Relaxed structures: InSeS

In InSeS, every In atom was replaced by Ga or Tl. Each began in the structure of InSeS, and the atoms and the lattice relaxed within its symmetry.

InSeS (P21/c), relaxed in PBEsol:
{"group": "P2_1/c", "cell": {"a": 5.38, "b": 8.554, "c": 6.685, "beta": 92.51}, "sites": [["In", "4e", 0.0291, 0.5725, 0.7444], ["S", "4e", 0.1669, 0.6637, 0.0855], ["Se", "4e", 0.3531, 0.0994, 0.0357]]}

GaSeS (Pmna), relaxed in PBEsol (doubtful: it relaxed to a cell whose proportions differ from the given one's by over 8%):
{"group": "Pmna", "cell": {"a": 6.168, "b": 4.996, "c": 9.031}, "sites": [["Ga", "4e", 0.2382, 0, 0.5], ["S", "4h", 0, 0.1394, 0.326], ["Se", "4h", 0, 0.3314, 0.8992]]}
